Relaxed structures: K2MgC2O6

One point defect at a time was put into K2MgC2O6: C vacancy; O vacancy; Mg vacancy. The perfect cell has 44 atoms. Its lattice was held, and the atoms relaxed.

K2MgC2O6 (R-3m), relaxed in r2SCAN+D4:
{"group": "R-3m", "cell": {"a": 5.144, "c": 17.059}, "sites": [["C", "6c", 0, 0, 0.4043], ["K", "6c", 0, 0, 0.2102], ["Mg", "3a", 0, 0, 0], ["O", "18h", 0.0443, 0.5222, 0.2611]]}

A neutral C vacancy in K2MgC2O6 (R-3m), 44-atom cell, spin-polarized, relaxed in r2SCAN:
{"group": "R3m", "cell": {"a": 10.307, "c": 17.184}, "sites": [["C", "3a", 0, 0, 0.0947], ["C", "9b", 0.0004, 0.5002, 0.9042], ["C", "9b", 0.0024, 0.5012, 0.0965], ["K", "3a", 0, 0, 0.2905], ["K", "3a", 0, 0, 0.7254], ["K", "9b", 0.0005, 0.5002, 0.7092], ["K", "9b", 0.1682, 0.3364, 0.6223], ["Mg", "3a", 0, 0, 0.5017], ["Mg", "9b", 0.168, 0.336, 0.8318], ["O", "9b", 0.0677, 0.1353, 0.9015], ["O", "9b", 0.0934, 0.1869, 0.4282], ["O", "9b", 0.1442, 0.0721, 0.0938], ["O", "9b", 0.1898, 0.0949, 0.5725], ["O", "18c", 0.0219, 0.2602, 0.2386], ["O", "18c", 0.0929, 0.4027, 0.4287]]}

A neutral C vacancy in K2MgC2O6 (R-3m), 44-atom cell, spin-polarized, relaxed in PBEsol:
{"group": "R3m", "cell": {"a": 10.303, "c": 17.22}, "sites": [["C", "3a", 0, 0, 0.0945], ["C", "9b", 0.0007, 0.5004, 0.9041], ["C", "9b", 0.0036, 0.5018, 0.0961], ["K", "3a", 0, 0, 0.2901], ["K", "3a", 0, 0, 0.7365], ["K", "9b", 0.0011, 0.5006, 0.7093], ["K", "9b", 0.168, 0.3361, 0.621], ["Mg", "3a", 0, 0, 0.5011], ["Mg", "9b", 0.1682, 0.3364, 0.8324], ["O", "9b", 0.0678, 0.1355, 0.9006], ["O", "9b", 0.0927, 0.1853, 0.4267], ["O", "9b", 0.1447, 0.0724, 0.0936], ["O", "9b", 0.1899, 0.0949, 0.5711], ["O", "18c", 0.0212, 0.2595, 0.2392], ["O", "18c", 0.0919, 0.4016, 0.429]]}

A neutral C vacancy in K2MgC2O6 (R-3m), 44-atom cell, spin-polarized, relaxed in r2SCAN+D4:
{"group": "R3m", "cell": {"a": 10.289, "c": 17.059}, "sites": [["C", "3a", 0, 0, 0.0944], ["C", "9b", 0.0003, 0.5001, 0.9045], ["C", "9b", 0.0022, 0.5011, 0.0962], ["K", "3a", 0, 0, 0.2905], ["K", "3a", 0, 0, 0.7243], ["K", "9b", 0.0005, 0.5002, 0.7092], ["K", "9b", 0.1683, 0.3366, 0.6223], ["Mg", "3a", 0, 0, 0.5018], ["Mg", "9b", 0.1679, 0.3358, 0.8318], ["O", "9b", 0.0677, 0.1353, 0.9018], ["O", "9b", 0.0934, 0.1868, 0.428], ["O", "9b", 0.1444, 0.0722, 0.0935], ["O", "9b", 0.1895, 0.0948, 0.573], ["O", "18c", 0.0217, 0.2602, 0.2389], ["O", "18c", 0.0929, 0.4029, 0.4283]]}

A neutral O vacancy in K2MgC2O6 (R-3m), 44-atom cell, relaxed in r2SCAN:
43
Lattice="5.8426 0 5.8383 3.0819 5.1535 -5.6714 -3.0819 5.1535 5.6714" pbc="T T T"
K 3.012 5.153 -2.027
O 0.88 1.457 -1.177
C 1.515 2.58 -1.179
O 2.801 2.592 -1.21
O 0.859 3.687 -1.216
O 0.859 6.62 -1.216
C 1.515 7.727 -1.179
O 2.801 7.715 -1.21
O 0.88 8.85 -1.177
O 5.324 4.037 -1.122
C 5.963 5.153 -1.101
O 7.255 5.153 -1.121
O 5.324 6.27 -1.122
Mg 0.008 5.153 0.013
O 3.604 4.037 1.311
O 1.672 5.153 1.267
C 2.96 5.153 1.275
O 3.604 6.269 1.311
K 1.475 2.542 2.132
K 1.475 7.765 2.132
K 5.914 5.153 2.232
K 4.392 2.573 3.687
K -0.057 5.153 3.66
K 4.392 7.734 3.687
O 2.264 4.037 4.531
O 2.264 6.27 4.531
C 2.904 5.153 4.57
O 4.193 5.153 4.586
Mg 1.368 2.596 5.76
Mg 1.368 7.711 5.76
O 0.441 4.055 6.919
C -0.262 5.153 6.918
O 0.441 6.252 6.919
O 3.069 2.558 7.024
C 4.357 2.564 7.031
O 3.069 7.749 7.024
C 4.357 7.743 7.031
O 5.005 1.443 7.063
O 4.998 3.677 7.072
O 4.998 6.63 7.072
O 5.005 8.864 7.063
K 2.805 5.153 7.852
Mg 2.721 5.153 11.465

A neutral O vacancy in K2MgC2O6 (R-3m), 44-atom cell, relaxed in PBEsol:
43
Lattice="5.8401 0 5.8501 3.081 5.1515 -5.6833 -3.081 5.1515 5.6833" pbc="T T T"
K 3.02 5.152 -2.021
O 0.886 1.457 -1.186
C 1.523 2.583 -1.188
O 2.813 2.596 -1.227
O 0.865 3.694 -1.218
O 0.865 6.609 -1.218
C 1.523 7.72 -1.188
O 2.813 7.707 -1.227
O 0.886 8.846 -1.186
O 5.333 4.032 -1.126
C 5.975 5.152 -1.106
O 7.27 5.152 -1.125
O 5.333 6.271 -1.126
Mg 0.009 5.152 0.015
O 3.603 4.032 1.318
O 1.665 5.152 1.282
C 2.957 5.152 1.284
O 3.603 6.271 1.318
K 1.467 2.549 2.129
K 1.467 7.754 2.129
K 5.913 5.152 2.221
K 4.397 2.575 3.721
K -0.056 5.152 3.691
K 4.397 7.728 3.721
O 2.265 4.031 4.545
O 2.265 6.272 4.545
C 2.907 5.152 4.579
O 4.2 5.152 4.586
Mg 1.367 2.59 5.77
Mg 1.367 7.713 5.77
O 0.404 4.05 6.916
C -0.294 5.152 6.909
O 0.404 6.253 6.916
O 3.056 2.557 7.049
O 3.056 7.746 7.049
O 5.001 1.442 7.082
C 4.349 2.565 7.05
O 4.989 3.683 7.087
O 4.989 6.62 7.087
C 4.349 7.739 7.05
O 5.001 8.861 7.082
K 2.791 5.152 7.849
Mg 2.751 5.152 11.504

A neutral O vacancy in K2MgC2O6 (R-3m), 44-atom cell, relaxed in r2SCAN+D4:
43
Lattice="5.833 0 5.7964 3.076 5.1445 -5.6298 -3.076 5.1445 5.6298" pbc="T T T"
K 3.01 5.144 -2.017
O 0.879 1.453 -1.173
C 1.515 2.576 -1.176
O 2.8 2.589 -1.208
O 0.859 3.683 -1.212
O 0.859 6.606 -1.212
C 1.515 7.713 -1.176
O 2.8 7.7 -1.208
O 0.879 8.836 -1.173
O 5.317 4.029 -1.116
C 5.955 5.144 -1.096
O 7.247 5.144 -1.115
O 5.317 6.26 -1.116
Mg 0.008 5.144 0.013
O 3.597 4.029 1.307
O 1.667 5.144 1.265
C 2.954 5.144 1.272
O 3.597 6.26 1.307
K 1.472 2.539 2.119
K 1.472 7.75 2.119
K 5.904 5.144 2.217
K -0.055 5.144 3.629
K 4.386 2.568 3.661
K 4.386 7.721 3.661
O 2.26 4.028 4.495
C 2.9 5.144 4.533
O 4.189 5.144 4.547
O 2.26 6.261 4.495
Mg 1.366 2.592 5.718
Mg 1.366 7.697 5.718
O 0.435 4.046 6.87
C -0.269 5.144 6.869
O 0.435 6.243 6.87
O 4.997 1.44 7.018
O 3.061 2.554 6.979
C 4.349 2.56 6.986
O 4.989 3.673 7.026
O 4.989 6.616 7.026
O 3.061 7.735 6.979
C 4.349 7.729 6.986
O 4.997 8.849 7.018
K 2.797 5.144 7.797
Mg 2.724 5.144 11.385

A neutral Mg vacancy in K2MgC2O6 (R-3m), 44-atom cell, spin-polarized, relaxed in r2SCAN:
{"group": "R-3m", "cell": {"a": 10.307, "c": 17.184}, "sites": [["C", "6c", 0, 0, 0.4061], ["C", "18h", 0.0102, 0.5051, 0.4092], ["K", "6c", 0, 0, 0.2023], ["K", "18h", 0.0014, 0.5007, 0.7867], ["Mg", "9e", 0, 0.5, 0], ["O", "18h", 0.0721, 0.1441, 0.4075], ["O", "18h", 0.1028, 0.2056, 0.91], ["O", "36i", 0.0174, 0.2513, 0.7367]]}

A neutral Mg vacancy in K2MgC2O6 (R-3m), 44-atom cell, spin-polarized, relaxed in PBEsol:
{"group": "R-3m", "cell": {"a": 10.303, "c": 17.22}, "sites": [["C", "6c", 0, 0, 0.4066], ["C", "18h", 0.0101, 0.5051, 0.4102], ["K", "6c", 0, 0, 0.2042], ["K", "18h", 0.0019, 0.5009, 0.7862], ["Mg", "9e", 0, 0.5, 0], ["O", "18h", 0.0723, 0.1445, 0.408], ["O", "18h", 0.1029, 0.2059, 0.9067], ["O", "36i", 0.0171, 0.2515, 0.7365]]}

A neutral Mg vacancy in K2MgC2O6 (R-3m), 44-atom cell, spin-polarized, relaxed in r2SCAN+D4:
{"group": "R-3m", "cell": {"a": 10.289, "c": 17.059}, "sites": [["C", "6c", 0, 0, 0.4062], ["C", "18h", 0.0099, 0.5049, 0.4089], ["K", "6c", 0, 0, 0.2016], ["K", "18h", 0.0017, 0.5008, 0.7865], ["Mg", "9e", 0, 0.5, 0], ["O", "18h", 0.0722, 0.1443, 0.4076], ["O", "18h", 0.1022, 0.2045, 0.9119], ["O", "36i", 0.0172, 0.2512, 0.7373]]}
